Crystal record: MgLi2SbS4 (I-42m)

MgLi2SbS4 was derived from MgCu2SbS4 (I-42m) by replacing Cu by Li.

We optimised the atoms and lattice with plane-wave r2SCAN in our DFT code, keeping the symmetry. For comparison we relaxed it with the hybrid HSE06 (our DFT code) and PBEsol (our DFT code).

Computing times, on virtual CPUs of a shared AMD EPYC server
Method | k-points | One run
r2SCAN (our DFT code) | 9×9×9 | 85 s on 1 CPU
r2SCAN (VASP) | 9×9×9 | not given
PBEsol (our DFT code) | 9×9×9 | 57 s on 1 CPU
r2SCAN+SOC (our DFT code) | 9×9×9 | 82 s on 2 CPUs
HSE06 (our DFT code) | 7×7×7 | 64 s on 6 CPUs
One run is the wall time to compute the 8-atom cell from scratch, at fixed geometry with those k-points, plus any analysis of its bands, orbitals and charges, which differs between methods.

The formation energy's elemental references include the S8 molecule. HSE06 tends to make a metal's bands too wide and its moments too large, so a GGA is often nearer to measurement. The density of states is a broadened average over interpolated bands, and can be 20% or more from the value at the Fermi level itself.

Formation energy (eV/atom): r2SCAN gives −1.017, HSE06 gives −0.931, PBEsol gives −0.871
Volume per atom (Å³): r2SCAN gives 22.83, HSE06 gives 22.83, PBEsol gives 22.44
Density of states at E_F (states/eV per atom): r2SCAN gives 0.41, HSE06 gives 0.38, PBEsol gives 0.42
Highest phonon at Γ (cm⁻¹): PBEsol gives 363

It has no band gap in r2SCAN, and the states at the Fermi level are mainly S p and Sb s. It has none in HSE06 either.

At 0 K, PBEsol finds an imaginary vibration in a supercell of 64 atoms, which may only come from too few k-points.

The crystal is tetragonal (I-42m). Its primitive cell in JSON:
{"lattice_angstrom": [[-2.8157, 2.8157, 5.76], [2.8157, -2.8157, 5.76], [2.8157, 2.8157, -5.76]], "species": ["Mg", "S", "S", "S", "S", "Li", "Li", "Sb"], "fractional": [[0.0, 0.0, 0.0], [0.882, 0.3733, 0.0], [0.6267, 0.6267, 0.5087], [0.3733, 0.882, 0.0], [0.118, 0.118, 0.4913], [0.25, 0.75, 0.5], [0.75, 0.25, 0.5], [0.5, 0.5, 0.0]]}